Triclinic HfZrBr2Cl6 from first principles

HfZrBr2Cl6 was derived from HfZrCl8 (P2; itself made from HfCl4 by substitution) by replacing 25% of the Cl by Br in an ordered pattern.

How was it computed?
Structure relaxed by PBE+D3(BJ) in the program VASP. Also run on that structure: the hybrid PBE0 (VASP). Relaxed separately: the machine-learned potential MACE-MPA-0+D3(BJ).

Computing times, on virtual CPUs of a shared server
Method | k-points | One run
PBE+D3(BJ) (VASP) | 4×3×4 | not given
r2SCAN (GPAW) | 4×3×4 | 6.9 min on 4 CPUs
PBE0 (VASP) | 2×2×2 | not given
MACE-MPA-0+D3(BJ) | n/a | under 1 s on 1 CPU
One run is the wall time to compute the 10-atom cell from scratch, at fixed geometry with those k-points, plus any analysis of its bands, orbitals and charges, which differs between methods.

The formation energy's elemental references include the Br2 molecule.

What does the calculation predict?
Property | PBE+D3(BJ) | PBE0 | MACE-MPA-0+D3(BJ)
Band gap (eV) | 3.21 | 5.15 | n/a
Formation energy (eV/atom) | −1.860 | n/a | −1.962
Volume per atom (Å³) | 28.77 | n/a | 29.12
Bulk modulus (GPa) | n/a | n/a | 13

In PBE+D3(BJ) the gap is direct; the valence edge is mainly Br p and Cl p; the conduction edge is mainly Zr d.

What is known of its stability?
At 0 K, MACE-MPA-0+D3(BJ) finds no imaginary vibration in a supercell of 80 atoms.

Where are the atoms?
The crystal is triclinic (P1). Its primitive cell in extended XYZ format, in Å:
10
Lattice="6.2831 0.0412 -0.0023 0.0492 7.4997 0.0667 -2.0408 0.0406 6.1069" pbc="T T T"
Cl 1.074 4.592 1.738
Cl 3.218 4.568 4.426
Cl 4.403 6.545 1.554
Cl 3.051 1.089 4.588
Cl 1.178 1.082 1.578
Cl 0.094 2.963 4.458
Br -0.051 6.554 4.776
Br 4.23 2.922 1.566
Zr 5.287 5.043 3.093
Hf 2.114 2.571 3.079

Hf has 1 Br at 2.63 and 5 Cl at 2.31 to 2.65 Å; Zr has 2 Br at 2.48 to 2.82 and 4 Cl at 2.32 to 2.68 Å.